Relaxed structures: Ga14Al2SiAs15

A second Si atom was put on As sites at different distances from the first, in Si-doped Ga7AlAs8. All runs used one cell of 32 atoms, in which the atoms and the lattice relaxed.

Ga14Al2SiAs15 (C2), relaxed in r2SCAN:
{"group": "C2", "cell": {"a": 15.962, "b": 11.353, "c": 8.966, "beta": 116.57}, "sites": [["Al", "4c", 0.2491, 0.5, 0.9993], ["As", "2b", 0, 0.1254, 0.5], ["As", "4c", 0.0618, 0.8758, 0.249], ["As", "4c", 0.0633, 0.3755, 0.251], ["As", "4c", 0.1246, 0.6265, 0], ["As", "4c", 0.1254, 0.1254, 0.9996], ["As", "4c", 0.1872, 0.8752, 0.7509], ["As", "4c", 0.1877, 0.3753, 0.749], ["As", "4c", 0.2495, 0.6243, 0.5006], ["Ga", "2a", 0, 0.001, 0], ["Ga", "2a", 0, 0.4998, 0], ["Ga", "4c", 0.0603, 0.7462, 0.7431], ["Ga", "4c", 0.0624, 0.2504, 0.7499], ["Ga", "4c", 0.1212, 0.5017, 0.4996], ["Ga", "4c", 0.1252, 0.9987, 0.5003], ["Ga", "4c", 0.1872, 0.7494, 0.2514], ["Ga", "4c", 0.188, 0.2495, 0.2503], ["Si", "2b", 0, 0.6259, 0.5]]}

Ga14Al2SiAs15 (C2), relaxed in PBEsol:
{"group": "C2", "cell": {"a": 15.933, "b": 11.337, "c": 8.954, "beta": 116.57}, "sites": [["Al", "4c", 0.2489, 0.5, 0.9992], ["As", "2b", 0, 0.1254, 0.5], ["As", "4c", 0.0617, 0.8759, 0.249], ["As", "4c", 0.0634, 0.3756, 0.2511], ["As", "4c", 0.1244, 0.6268, 0.9999], ["As", "4c", 0.1253, 0.1256, 0.9995], ["As", "4c", 0.187, 0.875, 0.7507], ["As", "4c", 0.1877, 0.3752, 0.7485], ["As", "4c", 0.2495, 0.6241, 0.5007], ["Ga", "2a", 0, 0.001, 0], ["Ga", "2a", 0, 0.4997, 0], ["Ga", "4c", 0.0603, 0.7462, 0.743], ["Ga", "4c", 0.0624, 0.2504, 0.7498], ["Ga", "4c", 0.1211, 0.5018, 0.4996], ["Ga", "4c", 0.1252, 0.9987, 0.5004], ["Ga", "4c", 0.1872, 0.7494, 0.2516], ["Ga", "4c", 0.1881, 0.2495, 0.2503], ["Si", "2b", 0, 0.6258, 0.5]]}

Ga14Al2SiAs15 (C2), relaxed in r2SCAN+D3(BJ)-ATM:
{"group": "C2", "cell": {"a": 15.901, "b": 11.311, "c": 8.933, "beta": 116.57}, "sites": [["Al", "4c", 0.2491, 0.5, 0.9993], ["As", "2b", 0, 0.1254, 0.5], ["As", "4c", 0.0618, 0.8759, 0.2489], ["As", "4c", 0.0633, 0.3755, 0.251], ["As", "4c", 0.1246, 0.6265, 0], ["As", "4c", 0.1254, 0.1255, 0.9996], ["As", "4c", 0.1872, 0.8751, 0.7509], ["As", "4c", 0.1878, 0.3752, 0.749], ["As", "4c", 0.2495, 0.6243, 0.5006], ["Ga", "2a", 0, 0.0011, 0], ["Ga", "2a", 0, 0.4998, 0], ["Ga", "4c", 0.0603, 0.7462, 0.7432], ["Ga", "4c", 0.0624, 0.2504, 0.7499], ["Ga", "4c", 0.1212, 0.5017, 0.4997], ["Ga", "4c", 0.1252, 0.9986, 0.5004], ["Ga", "4c", 0.1872, 0.7494, 0.2514], ["Ga", "4c", 0.1881, 0.2495, 0.2503], ["Si", "2b", 0, 0.6259, 0.5]]}

Ga7AlSiAs7 (P1), close pair, relaxed in r2SCAN:
32
Lattice="3.9821 -8.004 -0.0001 7.9921 0.014 5.6612 -7.9923 -0.0139 5.6614" pbc="T T T"
As 2.001 -4.007 1.424
Al 3.989 -7.995 2.824
Ga -0.007 -4.007 2.846
Ga 4.042 -3.995 2.816
As -0.009 -6.02 4.242
As 3.975 -5.995 4.247
As 7.981 -5.978 4.236
As -3.989 -2.015 4.242
As -0.006 -1.994 4.244
As 3.98 -1.999 4.241
Ga -1.993 -5.958 5.698
Ga 5.978 -5.986 5.658
Ga 9.986 -5.985 5.655
Ga 1.975 -5.945 5.701
Ga -1.994 -2.066 5.701
Ga 1.984 -2.053 5.696
Ga -5.987 -2.025 5.66
Ga 5.98 -1.998 5.656
As -2.004 -8.013 7.064
Si -1.991 -4.013 7.084
Si 1.977 -3.997 7.084
As 5.977 -3.991 7.085
As -1.998 -0.003 7.051
As 1.99 0.002 7.06
As 5.994 0.011 7.073
Ga -0.007 -4.002 8.446
Ga -0.005 -8.003 8.487
Ga 3.936 -4.004 8.477
Al -0.007 -0.006 8.491
Ga 3.986 -0.004 8.479
As 3.998 -5.998 9.908
As -0.002 -2.017 9.906

Ga7AlSiAs7 (P1), close pair, relaxed in PBEsol:
32
Lattice="3.9747 -7.9899 -0.0001 7.9799 0.0153 5.6503 -7.9801 -0.0152 5.6506" pbc="T T T"
As 1.998 -4 1.424
Al 3.984 -7.98 2.817
Ga -0.008 -4 2.841
Ga 4.035 -3.987 2.809
As -0.01 -6.01 4.234
As 3.966 -5.982 4.241
As 7.968 -5.964 4.226
As -3.981 -2.014 4.233
As -0.007 -1.992 4.239
As 3.97 -1.995 4.233
Ga 5.968 -5.974 5.646
Ga 9.969 -5.973 5.644
Ga -5.977 -2.024 5.649
Ga 5.969 -1.994 5.645
Ga -1.99 -5.947 5.688
Ga 1.971 -5.931 5.691
Ga -1.992 -2.066 5.691
Ga 1.981 -2.051 5.685
As -1.998 -7.999 7.047
As -1.997 -0.004 7.033
As 1.987 0.001 7.044
Si -1.989 -4.007 7.075
Si 1.973 -3.989 7.074
As 5.967 -3.984 7.073
As 5.982 0.012 7.058
Ga -0.008 -3.995 8.427
Ga -0.005 -7.99 8.473
Ga 3.929 -3.997 8.459
Al -0.009 -0.007 8.475
Ga 3.979 -0.003 8.463
As 3.994 -5.985 9.891
As -0.003 -2.019 9.888

Ga7AlSiAs7 (P1), close pair, relaxed in r2SCAN+D3(BJ)-ATM:
32
Lattice="3.9665 -7.9739 0 7.9625 0.0147 5.6386 -7.9626 -0.0148 5.6387" pbc="T T T"
As 1.992 -3.992 1.419
Al 3.974 -7.965 2.813
Ga -0.008 -3.992 2.836
Ga 4.026 -3.98 2.805
As -0.01 -5.998 4.225
As 3.959 -5.972 4.23
As 7.951 -5.954 4.218
As -3.974 -2.008 4.225
As -0.006 -1.987 4.228
As 3.965 -1.99 4.224
Ga 5.955 -5.962 5.635
Ga 9.948 -5.962 5.633
Ga -5.964 -2.019 5.637
Ga 5.957 -1.99 5.634
Ga -1.987 -5.937 5.676
Ga 1.966 -5.922 5.679
Ga -1.987 -2.059 5.678
Ga 1.978 -2.044 5.673
As -1.997 -7.984 7.036
As -1.991 -0.003 7.022
As 1.983 0.002 7.031
As 5.971 0.011 7.044
Si -1.984 -3.999 7.056
Si 1.969 -3.982 7.056
As 5.955 -3.976 7.058
Ga -0.008 -3.986 8.412
Ga 3.922 -3.989 8.443
Ga 3.972 -0.003 8.445
Ga -0.006 -7.974 8.453
Al -0.006 -0.006 8.457
As 3.983 -5.976 9.868
As -0.002 -2.01 9.866

Ga7AlSiAs7 (P1), far pair, relaxed in r2SCAN:
32
Lattice="3.9898 -8.0234 0.0006 7.9976 0.0086 5.6451 -8.0021 -0.0117 5.6515" pbc="T T T"
As 1.992 -8.02 1.417
As 1.994 -4.015 1.422
Al 4.002 -8.018 2.833
Ga 7.984 -8.017 2.833
Ga -0.017 -4.024 2.838
Ga 4.048 -4.011 2.793
As -0.012 -6.038 4.23
As 3.994 -6.002 4.236
As 7.988 -5.995 4.224
As -3.991 -1.999 4.229
As -0.002 -2.01 4.234
As 3.985 -2.016 4.228
Ga 9.989 -6.007 5.649
Ga 5.986 -1.994 5.649
Ga 5.996 -6.063 5.686
Ga -2.004 -5.978 5.689
Ga 1.99 -6.017 5.652
Ga -1.994 -2.063 5.69
Ga -5.989 -2.029 5.652
Ga 1.988 -1.96 5.693
Si 5.983 -8.021 7.049
As 5.987 -4.008 7.044
As -5.999 -0.011 7.046
As -2.013 -0.009 7.048
Si -2.003 -4.02 7.055
As 1.994 -4.009 7.055
Ga -0.048 -4.009 8.441
Ga 3.946 0 8.425
Ga 3.995 -4.012 8.487
Al 0.007 -0.011 8.459
As 3.992 -6.026 9.884
As -0.005 -2.017 9.886

Ga7AlSiAs7 (P1), far pair, relaxed in PBEsol:
32
Lattice="3.9828 -8.0111 0.0001 7.9838 0.009 5.6359 -7.9873 -0.0109 5.6408" pbc="T T T"
As 1.987 -8.007 1.415
As 1.991 -4.01 1.422
Al 3.997 -8.004 2.828
Ga 7.97 -8.004 2.831
Ga -0.019 -4.017 2.832
Ga 4.041 -4.003 2.785
As -0.012 -6.03 4.221
As 3.989 -5.988 4.23
As 7.974 -5.983 4.217
As -3.98 -1.994 4.221
As -0.001 -2.008 4.229
As 3.976 -2.015 4.22
Ga 1.986 -6.006 5.642
Ga 9.971 -5.996 5.64
Ga -5.977 -2.027 5.641
Ga 5.975 -1.989 5.639
Ga 5.986 -6.052 5.674
Ga -1.999 -5.968 5.677
Ga -1.991 -2.06 5.68
Ga 1.986 -1.956 5.683
Si 5.973 -8.008 7.035
Si -1.997 -4.014 7.042
As 1.992 -4.001 7.043
As 5.976 -4.001 7.03
As -5.984 -0.01 7.03
As -2.011 -0.009 7.034
Ga -0.047 -4.001 8.425
Al 0.008 -0.011 8.442
Ga 3.938 0.001 8.411
Ga 3.989 -4.005 8.473
As 3.987 -6.016 9.868
As -0.004 -2.016 9.869

Ga7AlSiAs7 (P1), far pair, relaxed in r2SCAN+D3(BJ)-ATM:
32
Lattice="3.9748 -7.9945 0.0008 7.9671 0.0082 5.6231 -7.9718 -0.0117 5.6298" pbc="T T T"
As 1.985 -7.991 1.412
As 1.986 -4.001 1.418
Al 3.988 -7.989 2.822
Ga 7.954 -7.988 2.823
Ga -0.018 -4.01 2.827
Ga 4.032 -3.996 2.782
As -0.011 -6.017 4.213
As 3.979 -5.979 4.22
As 7.958 -5.973 4.208
As -3.975 -1.991 4.213
As -0.003 -2.003 4.218
As 3.969 -2.009 4.211
Ga 1.982 -5.995 5.631
Ga 9.951 -5.985 5.627
Ga -5.966 -2.022 5.631
Ga 5.963 -1.987 5.627
Ga -1.996 -5.957 5.666
Ga 5.974 -6.04 5.663
Ga -1.987 -2.055 5.668
Ga 1.98 -1.954 5.671
Si 5.96 -7.992 7.021
Si -1.995 -4.006 7.027
As 1.987 -3.995 7.028
As 5.964 -3.993 7.016
As -5.976 -0.011 7.018
As -2.005 -0.009 7.021
Ga -0.048 -3.994 8.409
Al 0.007 -0.011 8.427
Ga 3.931 -0.001 8.393
Ga 3.98 -3.998 8.455
As 3.977 -6.005 9.846
As -0.005 -2.01 9.848
